Relaxed structures: Cs2NaSbO4

Hydrostatic pressure was applied to Cs2NaSbO4. The atoms and the lattice relaxed at each pressure.

Cs2NaSbO4 (I-4), relaxed in HSE06 (VASP):
{"group": "I-4", "cell": {"a": 6.441, "c": 8.538}, "sites": [["Cs", "2a", 0, 0, 0], ["Cs", "2d", 0, 0.5, 0.75], ["Na", "2b", 0, 0, 0.5], ["O", "8g", 0.1242, 0.7095, 0.373], ["Sb", "2c", 0, 0.5, 0.25]]}

Cs2NaSbO4 (I-4), at 0.5 GPa, relaxed in HSE06 (VASP):
{"group": "I-4", "cell": {"a": 6.439, "c": 8.394}, "sites": [["Cs", "2a", 0, 0, 0], ["Cs", "2d", 0, 0.5, 0.75], ["Na", "2b", 0, 0, 0.5], ["O", "8g", 0.1247, 0.7095, 0.3746], ["Sb", "2c", 0, 0.5, 0.25]]}

Cs2NaSbO4 (I-4), at 0.5 GPa, relaxed in PBEsol (VASP):
{"group": "I-4", "cell": {"a": 6.439, "c": 8.13}, "sites": [["Cs", "2a", 0, 0, 0], ["Cs", "2d", 0, 0.5, 0.75], ["Na", "2b", 0, 0, 0.5], ["O", "8g", 0.1302, 0.7101, 0.3785], ["Sb", "2c", 0, 0.5, 0.25]]}

Cs2NaSbO4 (I-4), at 0.5 GPa, relaxed in r2SCAN (VASP):
{"group": "I-4", "cell": {"a": 6.458, "c": 8.199}, "sites": [["Cs", "2a", 0, 0, 0], ["Cs", "2d", 0, 0.5, 0.75], ["Na", "2b", 0, 0, 0.5], ["O", "8g", 0.1227, 0.7114, 0.3773], ["Sb", "2c", 0, 0.5, 0.25]]}

Cs2NaSbO4 (I-4), at 1 GPa, relaxed in HSE06 (VASP):
{"group": "I-4", "cell": {"a": 6.433, "c": 8.277}, "sites": [["Cs", "2a", 0, 0, 0], ["Cs", "2d", 0, 0.5, 0.75], ["Na", "2b", 0, 0, 0.5], ["O", "8g", 0.1253, 0.7095, 0.3759], ["Sb", "2c", 0, 0.5, 0.25]]}

Cs2NaSbO4 (I-4), at 1 GPa, relaxed in PBEsol (VASP):
{"group": "I-4", "cell": {"a": 6.43, "c": 8.032}, "sites": [["Cs", "2a", 0, 0, 0], ["Cs", "2d", 0, 0.5, 0.75], ["Na", "2b", 0, 0, 0.5], ["O", "8g", 0.1307, 0.7103, 0.3795], ["Sb", "2c", 0, 0.5, 0.25]]}

Cs2NaSbO4 (I-4), at 1 GPa, relaxed in r2SCAN (VASP):
{"group": "I-4", "cell": {"a": 6.449, "c": 8.106}, "sites": [["Cs", "2a", 0, 0, 0], ["Cs", "2d", 0, 0.5, 0.75], ["Na", "2b", 0, 0, 0.5], ["O", "8g", 0.1234, 0.7115, 0.3783], ["Sb", "2c", 0, 0.5, 0.25]]}

Cs2NaSbO4 (I-4), at 1.5 GPa, relaxed in HSE06 (VASP):
{"group": "I-4", "cell": {"a": 6.427, "c": 8.174}, "sites": [["Cs", "2a", 0, 0, 0], ["Cs", "2d", 0, 0.5, 0.75], ["Na", "2b", 0, 0, 0.5], ["O", "8g", 0.1258, 0.7096, 0.3771], ["Sb", "2c", 0, 0.5, 0.25]]}

Cs2NaSbO4 (I-4), at 1.5 GPa, relaxed in PBEsol (VASP):
{"group": "I-4", "cell": {"a": 6.419, "c": 7.946}, "sites": [["Cs", "2a", 0, 0, 0], ["Cs", "2d", 0, 0.5, 0.75], ["Na", "2b", 0, 0, 0.5], ["O", "8g", 0.1313, 0.7107, 0.3804], ["Sb", "2c", 0, 0.5, 0.25]]}

Cs2NaSbO4 (I-4), at 1.5 GPa, relaxed in r2SCAN (VASP):
{"group": "I-4", "cell": {"a": 6.436, "c": 8.034}, "sites": [["Cs", "2a", 0, 0, 0], ["Cs", "2d", 0, 0.5, 0.75], ["Na", "2b", 0, 0, 0.5], ["O", "8g", 0.1242, 0.7118, 0.379], ["Sb", "2c", 0, 0.5, 0.25]]}

Cs2NaSbO4 (I-4), at 2 GPa, relaxed in HSE06 (VASP):
{"group": "I-4", "cell": {"a": 6.416, "c": 8.096}, "sites": [["Cs", "2a", 0, 0, 0], ["Cs", "2d", 0, 0.5, 0.75], ["Na", "2b", 0, 0, 0.5], ["O", "8g", 0.1264, 0.7099, 0.3779], ["Sb", "2c", 0, 0.5, 0.25]]}

Cs2NaSbO4 (I-4), at 2 GPa, relaxed in PBEsol (VASP):
{"group": "I-4", "cell": {"a": 6.408, "c": 7.87}, "sites": [["Cs", "2a", 0, 0, 0], ["Cs", "2d", 0, 0.5, 0.75], ["Na", "2b", 0, 0, 0.5], ["O", "8g", 0.1319, 0.711, 0.3811], ["Sb", "2c", 0, 0.5, 0.25]]}

Cs2NaSbO4 (I-4), at 2 GPa, relaxed in r2SCAN (VASP):
{"group": "I-4", "cell": {"a": 6.424, "c": 7.966}, "sites": [["Cs", "2a", 0, 0, 0], ["Cs", "2d", 0, 0.5, 0.75], ["Na", "2b", 0, 0, 0.5], ["O", "8g", 0.1248, 0.7121, 0.3796], ["Sb", "2c", 0, 0.5, 0.25]]}
